Relaxed structures: Hf5Sb4

In Hf5Sb4, a fraction x of the Hf atoms was replaced by Ta. Every composition used one cell of 9 atoms with 5 of these sites, and the atoms and the lattice relaxed.

Hf5Sb4 (I4/m), relaxed in PBEsol (VASP):
{"group": "I4/m", "cell": {"a": 10.734, "c": 3.741}, "sites": [["Hf", "2a", 0, 0, 0], ["Hf", "8h", 0.1287, 0.8088, 0.5], ["Sb", "8h", 0.0535, 0.2853, 0]]}

Hf4TaSb4 (I4/m), relaxed in PBEsol (VASP):
{"group": "I4/m", "cell": {"a": 10.598, "c": 3.711}, "sites": [["Hf", "8h", 0.1256, 0.8152, 0.5], ["Sb", "8h", 0.0531, 0.29, 0], ["Ta", "2a", 0, 0, 0]]}

Hf2Ta3Sb4 (Cm), relaxed in PBEsol (VASP):
{"group": "Cm", "cell": {"a": 14.671, "b": 3.551, "c": 10.347, "beta": 134.09}, "sites": [["Hf", "2a", 0.1327, 0.5, 0.3283], ["Hf", "2a", 0.4982, 0.5, 0.9963], ["Sb", "2a", 0.0509, 0, 0.7511], ["Sb", "2a", 0.212, 0.5, 0.6653], ["Sb", "2a", 0.2913, 0, 0.3371], ["Sb", "2a", 0.4454, 0.5, 0.2432], ["Ta", "2a", 0.1874, 0.5, 0.0508], ["Ta", "2a", 0.3099, 0, 0.9482], ["Ta", "2a", 0.3723, 0, 0.6795]]}

HfTa4Sb4 (I4/m), relaxed in PBEsol (VASP):
{"group": "I4/m", "cell": {"a": 10.335, "c": 3.523}, "sites": [["Hf", "2a", 0, 0, 0], ["Sb", "8h", 0.0486, 0.2955, 0], ["Ta", "8h", 0.1354, 0.8082, 0.5]]}

Ta5Sb4 (I4/m), relaxed in r2SCAN (VASP):
{"group": "I4/m", "cell": {"a": 10.317, "c": 3.568}, "sites": [["Sb", "8h", 0.0534, 0.2944, 0], ["Ta", "2a", 0, 0, 0], ["Ta", "8h", 0.1272, 0.8126, 0.5]]}
